Relaxed structures: Pb2SbNbO6

Biaxial strain was applied to Pb2SbNbO6 in the (001) plane. Positive strain is tensile. Indices refer to the conventional cell of the ordered crystal (Amm2). The atoms and the rest of the lattice relaxed, so that the only stress is the imposed one.

Pb2SbNbO6 (Amm2), -1.2% biaxial strain in the (001) plane, relaxed in PBEsol (VASP):
{"group": "Amm2", "cell": {"a": 7.988, "b": 6.04, "c": 6.633}, "sites": [["Nb", "2b", 0.5, 0, 0.4744], ["O", "4c", 0.2767, 0, 0.577], ["O", "4d", 0, 0.233, 0.8097], ["O", "4e", 0.5, 0.2424, 0.3062], ["Pb", "4c", 0.2339, 0, 0.9244], ["Sb", "2a", 0, 0, 0.5052]]}

Pb2SbNbO6 (Amm2), +1.2% biaxial strain in the (001) plane, relaxed in PBEsol (VASP):
{"group": "Amm2", "cell": {"a": 8.182, "b": 6.187, "c": 6.165}, "sites": [["Nb", "2b", 0.5, 0, 0.4804], ["O", "4c", 0.2742, 0, 0.5751], ["O", "4d", 0, 0.2103, 0.7948], ["O", "4e", 0.5, 0.2388, 0.3001], ["Pb", "4c", 0.23, 0, 0.9437], ["Sb", "2a", 0, 0, 0.506]]}

Pb2SbNbO6 (Amm2), +2.4% biaxial strain in the (001) plane, relaxed in PBEsol (VASP):
{"group": "Amm2", "cell": {"a": 8.279, "b": 6.26, "c": 6.058}, "sites": [["Nb", "2b", 0.5, 0, 0.4813], ["O", "4c", 0.2742, 0, 0.574], ["O", "4d", 0, 0.2056, 0.7944], ["O", "4e", 0.5, 0.236, 0.2982], ["Pb", "4c", 0.228, 0, 0.9471], ["Sb", "2a", 0, 0, 0.5054]]}

Pb2SbNbO6 (Amm2), +2.4% biaxial strain in the (001) plane, other dimensions held, relaxed in PBEsol (VASP):
{"group": "Amm2", "cell": {"a": 8.279, "b": 6.26, "c": 6.304}, "sites": [["Nb", "2b", 0.5, 0, 0.4802], ["O", "4c", 0.2757, 0, 0.5759], ["O", "4d", 0, 0.2117, 0.7974], ["O", "4e", 0.5, 0.2348, 0.305], ["Pb", "4c", 0.2285, 0, 0.9345], ["Sb", "2a", 0, 0, 0.5083]]}
